Relaxed structures: Zr2Si

The amount of Cd in Zr2Si was varied, by putting it in place of one Si atom in cells of 24 and 12 atoms. In each cell the atoms and the lattice relaxed.

Zr2Si (I4/mcm), relaxed in SCAN+rVV10 (VASP):
{"group": "I4/mcm", "cell": {"a": 6.604, "c": 5.295}, "sites": [["Si", "4a", 0, 0, 0.25], ["Zr", "8h", 0.1575, 0.3425, 0.5]]}

Cd substituting for Si in Zr2Si (I4/mcm), 12.5% Cd, relaxed in r2SCAN (VASP):
{"group": "I422", "cell": {"a": 9.414, "c": 10.717}, "sites": [["Cd", "2a", 0, 0, 0], ["Si", "2b", 0, 0, 0.5], ["Si", "4c", 0, 0.5, 0], ["Si", "4d", 0, 0.5, 0.25], ["Si", "4e", 0, 0, 0.2543], ["Zr", "16k", 0.0925, 0.2505, 0.3751], ["Zr", "16k", 0.0949, 0.2554, 0.8698]]}

Cd substituting for Si in Zr2Si (I4/mcm), 12.5% Cd, relaxed in PBEsol (VASP):
{"group": "I422", "cell": {"a": 9.307, "c": 10.66}, "sites": [["Cd", "2a", 0, 0, 0], ["Si", "2b", 0, 0, 0.5], ["Si", "4c", 0, 0.5, 0], ["Si", "4d", 0, 0.5, 0.25], ["Si", "4e", 0, 0, 0.2539], ["Zr", "16k", 0.0925, 0.2507, 0.3753], ["Zr", "16k", 0.0949, 0.2553, 0.8701]]}

Cd substituting for Si in Zr2Si (I4/mcm), 12.5% Cd, relaxed in SCAN+rVV10 (VASP):
{"group": "I422", "cell": {"a": 9.376, "c": 10.705}, "sites": [["Cd", "2a", 0, 0, 0], ["Si", "2b", 0, 0, 0.5], ["Si", "4c", 0, 0.5, 0], ["Si", "4d", 0, 0.5, 0.25], ["Si", "4e", 0, 0, 0.2534], ["Zr", "16k", 0.0926, 0.2504, 0.3752], ["Zr", "16k", 0.0948, 0.2551, 0.8704]]}

Cd substituting for Si in Zr2Si (I4/mcm), 25% Cd, relaxed in r2SCAN (VASP):
{"group": "P422", "cell": {"a": 6.689, "c": 5.418}, "sites": [["Cd", "1b", 0, 0, 0.5], ["Si", "1a", 0, 0, 0], ["Si", "1c", 0.5, 0.5, 0], ["Si", "1d", 0.5, 0.5, 0.5], ["Zr", "8p", 0.1604, 0.3511, 0.7617]]}

Cd substituting for Si in Zr2Si (I4/mcm), 25% Cd, relaxed in PBEsol (VASP):
{"group": "P422", "cell": {"a": 6.619, "c": 5.375}, "sites": [["Cd", "1b", 0, 0, 0.5], ["Si", "1a", 0, 0, 0], ["Si", "1c", 0.5, 0.5, 0], ["Si", "1d", 0.5, 0.5, 0.5], ["Zr", "8p", 0.1601, 0.351, 0.7612]]}

Cd substituting for Si in Zr2Si (I4/mcm), 25% Cd, relaxed in LDA (GPAW):
{"group": "P422", "cell": {"a": 6.549, "c": 5.332}, "sites": [["Cd", "1b", 0, 0, 0.5], ["Si", "1a", 0, 0, 0], ["Si", "1c", 0.5, 0.5, 0], ["Si", "1d", 0.5, 0.5, 0.5], ["Zr", "8p", 0.1594, 0.351, 0.7603]]}

Cd substituting for Si in Zr2Si (I4/mcm), 25% Cd, relaxed in SCAN+rVV10 (VASP):
{"group": "P422", "cell": {"a": 6.666, "c": 5.397}, "sites": [["Cd", "1b", 0, 0, 0.5], ["Si", "1a", 0, 0, 0], ["Si", "1c", 0.5, 0.5, 0], ["Si", "1d", 0.5, 0.5, 0.5], ["Zr", "8p", 0.1598, 0.3504, 0.7606]]}
